Crystal record: VPt2Se5Te (P3m1)

The starting structure is that of PtSe2 (P-3m1), with 1/6 of the Se replaced by Te and 1/3 of the Pt replaced by V in one ordered arrangement.

rVV10: plane-wave DFT (our DFT code), gave the structure
HSE06: hybrid DFT (our DFT code), at the rVV10 geometry

Computing times, on virtual CPUs of a shared AMD EPYC server
Method | k-points | One run
rVV10 (our DFT code) | 10×10×2 | 2.2 min on 1 CPU
r2SCAN+SOC (VASP) | 10×10×2 | not given
r2SCAN+rVV10 (our DFT code) | 10×10×2 | 74 s on 2 CPUs
HISS (our DFT code) | 6×6×1 | 3.4 min on 2 CPUs
HSE06 (our DFT code) | 10×10×2 | 2.4 min on 16 CPUs
One run is the wall time to compute the 9-atom cell from scratch, at fixed geometry with those k-points, plus any analysis of its bands, orbitals and charges, which differs between methods.

A machine-learned potential finds that this structure, once disturbed, distorts and gains at least 6 meV per atom. HSE06 tends to make a metal's bands too wide and its moments too large, so a GGA is often nearer to measurement. Bulk VPt2Se5Te was computed with parallel spins. At its relaxed geometry under rVV10, the lower of two antiparallel starts ends within 15 meV per magnetic atom, so the true order is left open. The geometry comes from the rVV10 functional, which tends to make lattice constants too large, by up to about 3%.

data_VPt2Se5Te
_symmetry_space_group_name_H-M 'P3m1'
_symmetry_Int_Tables_number 156
_cell_length_a 3.781
_cell_length_b 3.781
_cell_length_c 16.522
_cell_angle_alpha 90
_cell_angle_beta 90
_cell_angle_gamma 120
loop_
_atom_site_label
_atom_site_fract_x
_atom_site_fract_y
_atom_site_fract_z
V1 0 0 0.9868
Se1 0.6667 0.3333 0.2621
Se2 0.6667 0.3333 0.5806
Se3 0.3333 0.6667 0.4243
Se4 0.6667 0.3333 0.9074
Se5 0.3333 0.6667 0.7426
Te1 0.3333 0.6667 0.0918
Pt1 0 0 0.3432
Pt2 0 0 0.6612

Property | rVV10 | HSE06
Formation energy (eV/atom) | −0.371 | n/a
Spin moment per atom (μB) | 0.15 | 0.17
Volume per atom (Å³) | 22.73 | n/a

It has no band gap in rVV10. It has none in HSE06 either. r2SCAN+rVV10 in our DFT code disagrees on the formation energy, giving −0.505 eV/atom. r2SCAN-L in the program VASP has no result, as it failed a test of convergence.

At 0 K, r2SCAN+rVV10 in our DFT code finds no imaginary vibration at the zone centre.